In2GaSb3 (P-3m1)

In2GaSb3 was derived from In2AlSb3 (P-3m1; itself made from InSb by substitution) by replacing Al by Ga.

Method
We optimised the atoms and lattice with plane-wave PBEsol in VASP, keeping the symmetry. For comparison we relaxed it with the machine-learned potential MACE-MPA-0.

Computing times, on virtual CPUs of a shared server
Method | k-points | One run
PBEsol (VASP) | 11×11×4 | 3 min on 2 CPUs
MACE-MPA-0 | n/a | under 1 s on 1 CPU
One run is the wall time to compute the 6-atom cell from scratch, at fixed geometry with those k-points, plus any analysis of its bands, orbitals and charges, which differs between methods.

A machine-learned potential finds that this structure, once disturbed, distorts and gains at least 44 meV per atom. The density of states is a broadened average over interpolated bands, and can be 20% or more from the value at the Fermi level itself.

Structure
data_In2GaSb3
_symmetry_space_group_name_H-M 'P-3m1'
_symmetry_Int_Tables_number 164
_cell_length_a 4.157
_cell_length_b 4.157
_cell_length_c 10.432
_cell_angle_alpha 90
_cell_angle_beta 90
_cell_angle_gamma 120
loop_
_atom_site_label
_atom_site_fract_x
_atom_site_fract_y
_atom_site_fract_z
Ga1 0 0 0
In1 0.3333 0.6667 0.3272
Sb1 0.6667 0.3333 0.1493
Sb2 0 0 0.5

Properties
Property | Method and value
Formation energy (eV/atom) | PBEsol gives 0.019, MACE-MPA-0 gives 0.016
Volume per atom (Å³) | PBEsol gives 26.02, MACE-MPA-0 gives 27.02
Bulk modulus (GPa) | MACE-MPA-0 gives 47
Density of states at E_F (states/eV per atom) | PBEsol gives 0.58

It has no band gap in PBEsol.

Stability
At 0 K, MACE-MPA-0 finds a vibration that is very soft or unstable.